Relaxed structures: Ba4Se3S

In Ba4Se3S, every S atom was replaced by O or Te. Each began in the structure of Ba4Se3S, and the atoms and the lattice relaxed within its symmetry.

Ba4Se3S (Pm-3m), relaxed in LAK (VASP):
{"group": "Pm-3m", "cell": {"a": 6.658}, "sites": [["Ba", "1b", 0.5, 0.5, 0.5], ["Ba", "3d", 0, 0, 0.5], ["S", "1a", 0, 0, 0], ["Se", "3c", 0, 0.5, 0.5]]}

Ba4Se3S (Pm-3m), relaxed in LDA (SIESTA):
{"group": "Pm-3m", "cell": {"a": 6.458}, "sites": [["Ba", "1b", 0.5, 0.5, 0.5], ["Ba", "3d", 0, 0, 0.5], ["S", "1a", 0, 0, 0], ["Se", "3c", 0, 0.5, 0.5]]}

Ba4TeSe3 (Pm-3m), relaxed in PBE (VASP):
{"group": "Pm-3m", "cell": {"a": 6.772}, "sites": [["Ba", "1b", 0.5, 0.5, 0.5], ["Ba", "3d", 0, 0, 0.5], ["Se", "3c", 0, 0.5, 0.5], ["Te", "1a", 0, 0, 0]]}

Ba4TeSe3 (Pm-3m), relaxed in LAK (VASP):
{"group": "Pm-3m", "cell": {"a": 6.835}, "sites": [["Ba", "1b", 0.5, 0.5, 0.5], ["Ba", "3d", 0, 0, 0.5], ["Se", "3c", 0, 0.5, 0.5], ["Te", "1a", 0, 0, 0]]}

Ba4TeSe3 (Pm-3m), relaxed in LDA (SIESTA):
{"group": "Pm-3m", "cell": {"a": 6.613}, "sites": [["Ba", "1b", 0.5, 0.5, 0.5], ["Ba", "3d", 0, 0, 0.5], ["Se", "3c", 0, 0.5, 0.5], ["Te", "1a", 0, 0, 0]]}
